Relaxed structures: SmRuSi

Biaxial strain was applied to SmRuSi in the (001) plane. Positive strain is tensile. The atoms and the rest of the lattice relaxed, so that the only stress is the imposed one.

SmRuSi (P4/nmm), spin-polarized, relaxed in PBEsol (VASP):
{"group": "P4/nmm", "origin": 2, "cell": {"a": 4.204, "c": 6.677}, "sites": [["Ru", "2a", 0.25, 0.75, 0], ["Si", "2c", 0.25, 0.25, 0.8272], ["Sm", "2c", 0.25, 0.25, 0.3313]]}

SmRuSi (P4/nmm), +0.8% biaxial strain in the (001) plane, spin-polarized, relaxed in PBEsol (VASP):
{"group": "P4/nmm", "origin": 2, "cell": {"a": 4.237, "c": 6.628}, "sites": [["Ru", "2a", 0.25, 0.75, 0], ["Si", "2c", 0.25, 0.25, 0.8279], ["Sm", "2c", 0.25, 0.25, 0.3307]]}

SmRuSi (P4/nmm), +1.6% biaxial strain in the (001) plane, spin-polarized, relaxed in PBEsol (VASP):
{"group": "P4/nmm", "origin": 2, "cell": {"a": 4.271, "c": 6.584}, "sites": [["Ru", "2a", 0.25, 0.75, 0], ["Si", "2c", 0.25, 0.25, 0.8285], ["Sm", "2c", 0.25, 0.25, 0.3301]]}

SmRuSi (P4/nmm), +2.4% biaxial strain in the (001) plane, spin-polarized, relaxed in PBEsol (VASP):
{"group": "P4/nmm", "origin": 2, "cell": {"a": 4.304, "c": 6.544}, "sites": [["Ru", "2a", 0.25, 0.75, 0], ["Si", "2c", 0.25, 0.25, 0.829], ["Sm", "2c", 0.25, 0.25, 0.3296]]}

SmRuSi (P4/nmm), +2.4% biaxial strain in the (001) plane, other dimensions held, spin-polarized, relaxed in PBEsol (VASP):
{"group": "P4/nmm", "origin": 2, "cell": {"a": 4.304, "c": 6.676}, "sites": [["Ru", "2a", 0.25, 0.75, 0], ["Si", "2c", 0.25, 0.25, 0.8317], ["Sm", "2c", 0.25, 0.25, 0.3263]]}
